Triclinic Ti4CoCuAl4 from first principles

Ti4CoCuAl4 was derived from Ti2CoAl2 (C2/m; itself made from Al by substitution) by replacing 50% of the Co by Ir in an ordered pattern, then replacing Ir by Cu.

How was it computed?
r2SCAN: meta-GGA DFT (our DFT code), gave the structure
HSE06: hybrid DFT (our DFT code), relaxed for itself
PBEsol: plane-wave DFT (our DFT code), relaxed for itself

Computing times, on virtual CPUs of a shared AMD EPYC server
Method | k-points | One run
r2SCAN (our DFT code) | 7×6×6 | 2 min on 1 CPU
PBEsol (our DFT code) | 7×6×6 | 92 s on 1 CPU
OFR2 (VASP) | 7×6×6 | not given
r2SCAN (our DFT code, second run) | 7×6×6 | 2.1 min on 2 CPUs
HSE06 (our DFT code) | 7×6×6 | 85 s on 6 CPUs
One run is the wall time to compute the 10-atom cell from scratch, at fixed geometry with those k-points, plus any analysis of its bands, orbitals and charges, which differs between methods.

The properties listed below are for a state with no moment on Co. HSE06 tends to make a metal's bands too wide and its moments too large, so a GGA is often nearer to measurement. The density of states is a broadened average over interpolated bands, and can be 20% or more from the value at the Fermi level itself.

Where are the atoms?
The crystal is triclinic (P-1). Its primitive cell in POSCAR format:
Ti4CoCuAl4
1.0
0.407 1.4519 4.8396
-5.2328 -1.4515 0.7893
-0.0063 -5.7871 -0.0057
Al Ti Cu Co
4 4 1 1
Direct
0.8472 0.6786 0.7946
0.8477 0.6758 0.2907
0.1523 0.3242 0.7093
0.1528 0.3214 0.2054
0.2871 0.8881 0.6036
0.2903 0.8949 0.0942
0.7097 0.1051 0.9058
0.7129 0.1119 0.3964
0.5 0.5 0.5
0.5 0.5 0

What does the calculation predict?
Formation energy (eV/atom): r2SCAN gives −0.308, HSE06 gives −0.262, PBEsol gives −0.310
Volume per atom (Å³): r2SCAN gives 14.83, HSE06 gives 14.82, PBEsol gives 14.63
Bulk modulus (GPa): PBEsol gives 129
Density of states at E_F (states/eV per atom): r2SCAN gives 0.70, HSE06 gives 0.39, PBEsol gives 0.80
Shear modulus (GPa): PBEsol gives 64

It has no band gap in r2SCAN, and the states at the Fermi level are mainly Ti d. It has none in HSE06 either.

What is known of its stability?
At 0 K, r2SCAN finds it unstable, with imaginary vibration at the zone centre (down to 35i cm⁻¹).